Relaxed structures: SnGe8C

In SnGe8C, one Ge atom in 24 (site 4 of 8) was replaced by Al or In. All runs used one cell of 30 atoms, in which the atoms and the lattice relaxed.

SnGe8C (Cm), relaxed in HSE06:
{"group": "Cm", "cell": {"a": 6.832, "b": 3.945, "c": 16.375, "beta": 97.99}, "sites": [["C", "2a", 0.4976, 0.5, 0.9927], ["Ge", "2a", 0.0552, 0.5, 0.6657], ["Ge", "2a", 0.1056, 0.5, 0.8168], ["Ge", "2a", 0.1544, 0, 0.4628], ["Ge", "2a", 0.2043, 0, 0.613], ["Ge", "2a", 0.2434, 0.5, 0.2308], ["Ge", "2a", 0.3421, 0, 0.0263], ["Ge", "2a", 0.3927, 0, 0.1786], ["Ge", "2a", 0.4567, 0.5, 0.87], ["Sn", "2a", 0.2979, 0.5, 0.3933]]}

Al substituting for Ge (site 4 of 8) in SnGe8C (Cm), 1 in 24, relaxed in r2SCAN:
30
Lattice="0.0002 -6.7935 -0.0001 -5.8832 3.3969 -0.0001 -1.9612 -1.1323 -16.3569" pbc="T T T"
C -3.922 -4.54 -16.232
C -5.873 -1.126 -16.227
C -1.971 -1.127 -16.232
Ge -3.922 -4.535 -14.242
Ge -5.878 -1.129 -14.238
Ge -1.967 -1.129 -14.242
Ge -1.951 -5.655 -13.364
Ge -3.922 -2.277 -13.363
Ge -5.894 1.139 -13.363
Ge -1.955 -5.658 -10.922
Ge -3.922 -2.272 -10.921
Ge -5.889 1.136 -10.921
Ge -3.922 0 -10.107
Ge -5.883 -3.396 -10.022
Ge -1.961 -3.397 -10.022
Al -3.921 0.001 -7.697
Ge -5.883 -3.396 -7.563
Ge -1.96 -3.397 -7.563
Sn -3.923 -4.582 -6.381
Sn -5.836 -1.105 -6.38
Sn -2.008 -1.106 -6.38
Ge -3.922 -4.514 -3.751
Ge -5.896 -1.139 -3.751
Ge -1.949 -1.14 -3.751
Ge -1.97 -5.667 -2.898
Ge -3.922 -2.254 -2.896
Ge -5.875 1.127 -2.896
Ge -1.964 -5.663 -0.437
Ge -3.922 -2.261 -0.432
Ge -5.88 1.131 -0.432

Al substituting for Ge (site 4 of 8) in SnGe8C (Cm), 1 in 24, relaxed in PBEsol:
30
Lattice="0.001 -6.7686 -0.0001 -5.8613 3.3852 -0.0001 -1.9536 -1.1279 -16.3834" pbc="T T T"
C -3.907 -4.525 -16.268
C -5.849 -1.12 -16.263
C -1.965 -1.122 -16.267
Ge -3.907 -4.52 -14.279
Ge -5.853 -1.123 -14.275
Ge -1.96 -1.124 -14.279
Ge -1.941 -5.633 -13.39
Ge -3.907 -2.271 -13.389
Ge -5.874 1.137 -13.389
Ge -1.939 -5.632 -10.949
Ge -3.906 -2.271 -10.948
Ge -5.874 1.137 -10.948
Ge -3.907 0.001 -10.148
Ge -5.861 -3.383 -10.028
Ge -1.953 -3.384 -10.027
Al -3.906 0.001 -7.738
Ge -5.862 -3.382 -7.569
Ge -1.953 -3.386 -7.569
Sn -3.909 -4.581 -6.376
Sn -5.8 -1.092 -6.376
Sn -2.015 -1.095 -6.376
Ge -3.907 -4.497 -3.752
Ge -5.873 -1.134 -3.752
Ge -1.94 -1.136 -3.752
Ge -1.963 -5.646 -2.89
Ge -3.907 -2.244 -2.887
Ge -5.851 1.123 -2.887
Ge -1.955 -5.642 -0.428
Ge -3.907 -2.254 -0.422
Ge -5.859 1.128 -0.422

Al substituting for Ge (site 4 of 8) in SnGe8C (Cm), 1 in 24, relaxed in HSE06:
30
Lattice="0.0001 -6.7881 -0.0001 -5.8786 3.3941 -0.0001 -1.9596 -1.1314 -16.3833" pbc="T T T"
C -3.92 -4.535 -16.26
C -5.868 -1.125 -16.255
C -1.969 -1.128 -16.259
Ge -3.92 -4.532 -14.27
Ge -5.873 -1.128 -14.266
Ge -1.965 -1.129 -14.27
Ge -1.949 -5.651 -13.39
Ge -3.919 -2.276 -13.388
Ge -5.89 1.138 -13.388
Ge -1.952 -5.653 -10.942
Ge -3.919 -2.271 -10.941
Ge -5.886 1.136 -10.941
Ge -3.919 0 -10.128
Ge -5.879 -3.394 -10.037
Ge -1.959 -3.394 -10.037
Al -3.918 0 -7.713
Ge -5.879 -3.393 -7.574
Ge -1.959 -3.395 -7.574
Sn -3.92 -4.581 -6.385
Sn -5.83 -1.103 -6.384
Sn -2.008 -1.105 -6.385
Ge -3.919 -4.511 -3.758
Ge -5.89 -1.138 -3.757
Ge -1.947 -1.138 -3.758
Ge -1.968 -5.662 -2.899
Ge -3.919 -2.253 -2.897
Ge -5.87 1.127 -2.897
Ge -1.963 -5.659 -0.432
Ge -3.918 -2.26 -0.428
Ge -5.876 1.131 -0.428

In substituting for Ge (site 4 of 8) in SnGe8C (Cm), 1 in 24, relaxed in r2SCAN:
30
Lattice="0.0004 -6.8141 0.0001 -5.901 3.4074 0.0001 -1.9665 -1.1354 -16.4612" pbc="T T T"
C -3.933 -4.563 -16.332
C -5.882 -1.125 -16.323
C -1.985 -1.124 -16.332
Ge -3.933 -4.554 -14.339
Ge -5.89 -1.129 -14.331
Ge -1.976 -1.129 -14.34
Ge -1.948 -5.668 -13.474
Ge -3.932 -2.294 -13.474
Ge -5.92 1.149 -13.474
Ge -1.942 -5.664 -11.026
Ge -3.932 -2.299 -11.026
Ge -5.925 1.151 -11.026
Ge -3.934 0 -10.307
Ge -5.9 -3.406 -10.099
Ge -1.966 -3.407 -10.099
In -3.934 0 -7.789
Ge -5.9 -3.407 -7.618
Ge -1.966 -3.407 -7.618
Sn -3.934 -4.516 -6.369
Sn -5.924 -1.149 -6.369
Sn -1.944 -1.149 -6.369
Ge -3.934 -4.523 -3.735
Ge -5.918 -1.145 -3.736
Ge -1.95 -1.146 -3.735
Ge -1.978 -5.685 -2.888
Ge -3.934 -2.259 -2.885
Ge -5.89 1.129 -2.885
Ge -1.974 -5.682 -0.425
Ge -3.934 -2.262 -0.418
Ge -5.893 1.131 -0.418

In substituting for Ge (site 4 of 8) in SnGe8C (Cm), 1 in 24, relaxed in PBEsol:
30
Lattice="0.0008 -6.7862 0.0001 -5.8766 3.3938 0.0001 -1.958 -1.1304 -16.5024" pbc="T T T"
C -3.917 -4.548 -16.383
C -5.851 -1.116 -16.374
C -1.98 -1.119 -16.384
Ge -3.916 -4.537 -14.394
Ge -5.862 -1.122 -14.386
Ge -1.97 -1.123 -14.394
Ge -1.936 -5.642 -13.513
Ge -3.915 -2.287 -13.511
Ge -5.897 1.146 -13.511
Ge -1.923 -5.635 -11.067
Ge -3.915 -2.3 -11.065
Ge -5.909 1.153 -11.065
Ge -3.916 0.001 -10.362
Ge -5.875 -3.391 -10.114
Ge -1.957 -3.393 -10.115
In -3.917 0.001 -7.847
Ge -5.878 -3.391 -7.634
Ge -1.958 -3.395 -7.634
Sn -3.92 -4.516 -6.367
Sn -5.881 -1.133 -6.366
Sn -1.953 -1.137 -6.367
Ge -3.918 -4.505 -3.736
Ge -5.892 -1.14 -3.735
Ge -1.943 -1.141 -3.736
Ge -1.971 -5.662 -2.88
Ge -3.918 -2.249 -2.874
Ge -5.865 1.125 -2.874
Ge -1.966 -5.66 -0.414
Ge -3.916 -2.255 -0.403
Ge -5.87 1.129 -0.403

In substituting for Ge (site 4 of 8) in SnGe8C (Cm), 1 in 24, relaxed in HSE06:
30
Lattice="0.0002 -6.8086 0 -5.8963 3.4045 0 -1.9651 -1.1346 -16.4868" pbc="T T T"
C -3.931 -4.557 -16.36
C -5.879 -1.125 -16.351
C -1.981 -1.126 -16.36
Ge -3.931 -4.55 -14.367
Ge -5.886 -1.129 -14.36
Ge -1.975 -1.129 -14.367
Ge -1.947 -5.663 -13.499
Ge -3.93 -2.292 -13.498
Ge -5.915 1.147 -13.498
Ge -1.94 -5.659 -11.047
Ge -3.93 -2.299 -11.046
Ge -5.922 1.151 -11.046
Ge -3.931 0 -10.328
Ge -5.896 -3.403 -10.114
Ge -1.965 -3.405 -10.114
In -3.93 0 -7.809
Ge -5.897 -3.403 -7.628
Ge -1.965 -3.406 -7.628
Sn -3.932 -4.517 -6.372
Sn -5.914 -1.145 -6.371
Sn -1.947 -1.147 -6.372
Ge -3.931 -4.52 -3.742
Ge -5.912 -1.144 -3.74
Ge -1.949 -1.144 -3.742
Ge -1.976 -5.68 -2.889
Ge -3.93 -2.257 -2.885
Ge -5.885 1.129 -2.885
Ge -1.972 -5.678 -0.42
Ge -3.93 -2.262 -0.412
Ge -5.89 1.131 -0.412
